Crystal record: Cr5Ta (P6/mmm)

This crystal was built from Ti5Ta (P-62m) by replacing Ti by Cr.

Method
We optimised the atoms and lattice with plane-wave PBEsol in our DFT code, keeping the symmetry. For comparison we relaxed it with the hybrid HSE06 (our DFT code), the machine-learned potential PET-OMat-S and r2SCAN (our DFT code).

Computing times, on virtual CPUs of a shared Intel Xeon server
Method | k-points | One run
PBEsol (our DFT code) | 8×8×7 | 48 s on 1 CPU
OFR2 (VASP) | 8×8×7 | not given
r2SCAN (our DFT code) | 8×8×7 | 50 s on 1 CPU
HSE06 (our DFT code) | 7×7×6 | 1.8 min on 2 CPUs
RPA@r2SCAN (VASP) | n/a | not given
PET-OMat-S | n/a | under 1 s on 1 CPU
One run is the wall time to compute the 6-atom cell from scratch, at fixed geometry with those k-points, plus any analysis of its bands, orbitals and charges, which differs between methods. The RPA's time for a cell covers about twenty starts of its program, on the primitive cell and several k-meshes, which count as one run.

The properties listed below are for a state with no moment on Cr. HSE06 tends to make a metal's bands too wide and its moments too large, so a GGA is often nearer to measurement. The density of states is a broadened average over interpolated bands, and can be 20% or more from the value at the Fermi level itself.

Structure
The crystal is hexagonal (P6/mmm). Its primitive cell in extended XYZ format, in Å:
6
Lattice="4.7264 0 0 -2.3632 4.0931 0 0 0 3.9899" pbc="T T T"
Cr 0 2.729 0
Cr 2.363 1.364 0
Cr 2.363 0 1.995
Cr 1.182 2.047 1.995
Cr -1.182 2.047 1.995
Ta 0 0 0

Properties
Property | PBEsol | HSE06 | PET-OMat-S | r2SCAN
Formation energy (eV/atom) | 0.247 | 1.172 | 0.244 | 0.487
Volume per atom (Å³) | 12.86 | 12.83 | 13.31 | 13.06
Bulk modulus (GPa) | 246 | 259 | 215 | 243
Density of states at E_F (states/eV per atom) | 0.86 | 0.49 | n/a | 0.80
Shear modulus (GPa) | 64 | 53 | 54 | 57
Debye temperature from elasticity (K) | 372 | 339 | 345 | 354
Highest phonon at Γ (cm⁻¹) | 414 | 407 | 383 | 404

It has no band gap in PBEsol, and the states at the Fermi level are mainly Cr d. It has none in HSE06 either.

Stability
At 0 K, PBEsol finds no imaginary vibration at the zone centre. In PBEsol it is unstable against its elements. The RPA's numerical error is about 5 meV per atom in a crystal with a clear gap and 15 in one without, or at times three times that, so it doesn't resolve smaller differences. Its formation energies count from magnetic elements whose own energies can be 0.1 to 0.2 eV per atom off. In RPA@r2SCAN (VASP), at the PBEsol geometry and so with some strain energy, this crystal's formation energy from the elements is 0.282 eV/atom.